Crystal record: BiMn3F12 (Im-3m)

The starting structure is that of Cu3SbF12 (Im-3m), with Cu replaced by Mn, and Sb replaced by Bi.

Method
VASP relaxed the atoms and the lattice in PBE+U, with PBE PAW potentials (F, Mn_pv, Bi), a 520 eV cutoff, Gaussian smearing of 0.05 eV, U = 3.9 eV on Mn d and 4×4×4 k-points along the computed cell's own vectors. r2SCAN was run once at that geometry, with no U, from the same starting spins. The spins are collinear and spin–orbit coupling is left out, so no moment has an orbital part. An atom's moment is the part within a sphere round it, so the atoms' moments needn't add up to the cell's. In a test, such moments on V to Ni lay typically 0.2 to 0.4 μB from measured ordered moments. In a test, a search of spin orders like the one below ended with antiparallel spins for three in four known antiferromagnets, and with parallel ones for seven in eight ferromagnets.

Computing times, on virtual CPUs of a shared Intel Xeon server
Method | k-points | Work | Runs | Total CPU time
PBE+U (VASP) | 4×4×4 | 1 cell of 16 atoms, relaxed | 4 | 2.2 h
r2SCAN (VASP) | 4×4×4 | 1 cell of 16 atoms, fixed geometry | 1 | 41 min
A total includes any relaxation, mostly from another method's geometry, and further runs for band edges, spin states, other properties or references, whose cells and meshes can differ.

A machine-learned potential finds that the relaxed structure, once disturbed, distorts and gains about 16 meV per atom or more. In a metal, r2SCAN tends to overstate moments. The PBE+U formation energy is against the pure elements, each relaxed by the same method but with no U on Mn. It includes the fitted corrections of Wang et al. (2021) that the Materials Project uses: −0.462 eV for each F and −1.668 eV for each Mn. In a test on known compounds, such values lay typically 0.05 eV per atom from measured enthalpies, and over 0.18 in one case of ten. It doesn't show whether the crystal is stable against other compounds.

Structure
The crystal is cubic, Im-3m (No. 229), with a = 8.159 Å. These and the sites are of the conventional cell, and the computed one has 16 atoms.

Element | Site | Position | Spin moment in PBE+U (μB) | Spin moment in r2SCAN (μB)
F | 12d | 0, 1/4, 1/2 | 0.00 | 0.02
F | 12e | 0, 0, 0.2713 | −0.02 | 0.00
Mn | 6b | 0, 0, 1/2 | 3.94 | 3.85
Bi | 2a | 0, 0, 0 | −0.02 | 0.00

Results
Net spin moment of the 16-atom cell: PBE+U gives 12.00 μB, r2SCAN gives 12.00 μB
Formation energy: PBE+U gives −2.724 eV/atom
Volume: PBE+U gives 16.97 Å³ per atom

In PBE+U the state given has parallel spins, and no gap or one of under 0.1 eV. Its spins started with sizes of 5 μB on Mn. The crystal was first relaxed from a start with parallel spins, and one other pattern of signs was then tried at that geometry. The first state is the one given. The other had antiparallel spins that don't cancel, with a net moment of 4.00 μB for this cell, and lay 42 meV per atom of Mn above it. An order that wasn't tried may lie lower. The relaxation kept the symmetry of the atoms and their starting spins. Any distortions of under 0.02 Å were then averaged out.